IrNiCu3Al5 (P4mm)

IrNiCu3Al5 was derived from CoNiCu3Al5 (P4mm; itself made from AlCu by substitution) by replacing Co by Ir.

How was it computed?
Our DFT code relaxed the cell in PBEsol, with our DFT code's soft PAW datasets, plane waves to 420 eV, Gaussian smearing of 0.1 eV. A copy was also relaxed with the hybrid HSE06 (our DFT code), the machine-learned potential MACE-MPA-0 and r2SCAN (our DFT code).

Computing times, on virtual CPUs of a shared AMD EPYC server
Method | k-points | One run
PBEsol (our DFT code) | 11×11×2 | 36 s on 1 CPU
r2SCAN (our DFT code) | 11×11×2 | 43 s on 1 CPU
HSE06 (our DFT code) | 10×10×2 | 91 s on 4 CPUs
RPA@PBEsol (VASP) | n/a | not given
MACE-MPA-0 | n/a | under 1 s on 1 CPU
One run is the wall time to compute the 10-atom cell from scratch, at fixed geometry with those k-points, plus any analysis of its bands, orbitals and charges, which differs between methods. The RPA's time for a cell covers about twenty starts of its program, on the primitive cell and several k-meshes, which count as one run.

The properties listed below are for a state with no moment on Ni. HSE06 tends to make a metal's bands too wide and its moments too large, so a GGA is often nearer to measurement. The density of states is a broadened average over interpolated bands, and can be 20% or more from the value at the Fermi level itself.

Where are the atoms?
The crystal is tetragonal, P4mm (No. 99), with a = 2.953 Å, c = 14.617 Å. Its sites are Al 1a (0, 0, 0.9960), 1a (0, 0, 0.1973), 1a (0, 0, 0.4053), 1a (0, 0, 0.6071), 1a (0, 0, 0.7940); Ir 1b (1/2, 1/2, 0.3005); Ni 1b (1/2, 1/2, 0.7021); Cu 1b (1/2, 1/2, 0.0950), 1b (1/2, 1/2, 0.5070), 1b (1/2, 1/2, 0.8956).

What does the calculation predict?
Formation energy (eV/atom): PBEsol gives −0.444, HSE06 gives −0.506, MACE-MPA-0 gives −0.436, r2SCAN gives −0.475
Volume per atom (Å³): PBEsol gives 12.74, HSE06 gives 12.92, MACE-MPA-0 gives 12.98, r2SCAN gives 12.78
Bulk modulus (GPa): MACE-MPA-0 gives 155, r2SCAN gives 162
Density of states at E_F (states/eV per atom): PBEsol gives 0.30, HSE06 gives 0.24, r2SCAN gives 0.28
Shear modulus (GPa): MACE-MPA-0 gives 53, r2SCAN gives 61
Debye temperature from elasticity (K): MACE-MPA-0 gives 382, r2SCAN gives 408

It has no band gap in PBEsol. It has none in HSE06 either.

What is known of its stability?
At 0 K, r2SCAN finds no imaginary vibration at the zone centre. The RPA's numerical error is about 5 meV per atom in a crystal with a clear gap and 15 in one without (40 in a magnetic metal), or at times three times that, so it doesn't resolve smaller differences. Its formation energies count from magnetic elements whose own energies can be 0.1 to 0.2 eV per atom off. In RPA@PBEsol (VASP), at the PBEsol geometry and so with some strain energy, this crystal's formation energy from the elements is −0.436 eV/atom.